Relaxed structures: InGaP2

In InGaP2, every In atom was replaced by Al or Sb. Each began in the structure of InGaP2, and the atoms and the lattice relaxed within its symmetry.

AlGaP2 (P3m1), relaxed in PBE (VASP):
{"group": "P3m1", "cell": {"a": 3.883, "c": 12.776}, "sites": [["Al", "1a", 0, 0, 0.7497], ["Al", "1c", "2/3", "1/3", 0.5001], ["Ga", "1a", 0, 0, 0.2505], ["Ga", "1c", "2/3", "1/3", 0.0002], ["P", "1a", 0, 0, 0.4379], ["P", "1a", 0, 0, 0.9368], ["P", "1c", "2/3", "1/3", 0.1875], ["P", "1c", "2/3", "1/3", 0.6872]]}

SbGaP2 (P3m1), unstable to distortion according to a learned potential, relaxed in PBE (VASP):
{"group": "P3m1", "cell": {"a": 3.866, "c": 16.069}, "sites": [["Ga", "1a", 0, 0, 0.2297], ["Ga", "1c", "2/3", "1/3", 0.0282], ["P", "1a", 0, 0, 0.3844], ["P", "1a", 0, 0, 0.9825], ["P", "1c", "2/3", "1/3", 0.1843], ["P", "1c", "2/3", "1/3", 0.6917], ["Sb", "1a", 0, 0, 0.779], ["Sb", "1c", "2/3", "1/3", 0.4702]]}
